Crystal record: Ni8Cd (I4/mmm)

This crystal was built from Ni8Al (I4/mmm) by replacing Al by Cd.

Our DFT code relaxed the cell in r2SCAN, with our DFT code's soft PAW datasets, plane waves to 500 eV, Gaussian smearing of 0.1 eV. A copy was also relaxed with the hybrid HSE06 (our DFT code), PBEsol (our DFT code) and the machine-learned potential MACE-MPA-0.

Computing times, on virtual CPUs of a shared AMD EPYC server
Method | k-points | One run
r2SCAN (our DFT code) | 10×10×10 | 2.5 min on 2 CPUs
PBEsol (our DFT code) | 10×10×10 | 2 min on 1 CPU
r2SCAN (our DFT code, second run) | 10×10×10 | 2.2 min on 4 CPUs
SCAN+rVV10 (VASP) | 10×10×10 | not given
HSE06 (our DFT code) | 10×10×10 | 2.8 min on 16 CPUs
HISS (our DFT code) | 10×10×10 | 2.5 min on 16 CPUs
MACE-MPA-0 | n/a | under 1 s on 1 CPU
PBEsol+DMFT (w2dynamics) | 10×10×10 | not given
One run is the wall time to compute the 9-atom cell from scratch, at fixed geometry with those k-points, plus any analysis of its bands, orbitals and charges, which differs between methods. DMFT's k-points and times are for primitive cells, which can have fewer atoms, and one run covers its bands and all the iterations of its loop.

r2SCAN tends to overstate a metal's moments. HSE06 tends to make a metal's bands too wide and its moments too large, so a GGA is often nearer to measurement. The density of states is a broadened average over interpolated bands, and can be 20% or more from the value at the Fermi level itself. Bulk Ni8Cd was computed with parallel spins. At its relaxed geometry under PBEsol, the lower of two antiparallel starts ends within 15 meV per magnetic atom, so the true order is left open. That test may not hold for r2SCAN, which finds much larger moments.

Property | r2SCAN | HSE06 | PBEsol | MACE-MPA-0
Formation energy (eV/atom) | 0.093 | −0.015 | 0.072 | 0.074
Spin moment per atom (μB) | 0.57 | 0.64 | 0.43 | n/a
Volume per atom (Å³) | 11.44 | 12.19 | 11.25 | 11.83
Bulk modulus (GPa) | 186 | n/a | 200 | 172
Density of states at E_F (states/eV per atom) | 1.28 | 0.26 | 1.73 | n/a
Shear modulus (GPa) | 82 | n/a | 84 | 74
Debye temperature from elasticity (K) | 436 | n/a | 441 | 416
Highest phonon at Γ (cm⁻¹) | n/a | n/a | 279 | 249

It has no band gap in r2SCAN, and the states at the Fermi level are mainly Ni d. It has none in HSE06 either. Dynamical mean-field theory (PBEsol+DMFT in w2dynamics; U = 8.5 eV and J = 0.93 eV on Ni d) describes the paramagnet at 600 K. Such results depend on U and J. The paramagnet is a Fermi liquid. It has a mass enhancement of 2.3 and no large unscreened d moment.

At 0 K, PBEsol finds no imaginary vibration at the zone centre. In r2SCAN it is unstable against its elements.

Tetragonal, I4/mmm (No. 139), with a = 7.613 Å, c = 3.553 Å
Cd 2a (0, 0, 0)
Ni 8h (0.323, 0.323, 0), 8i (0, 0.341, 0)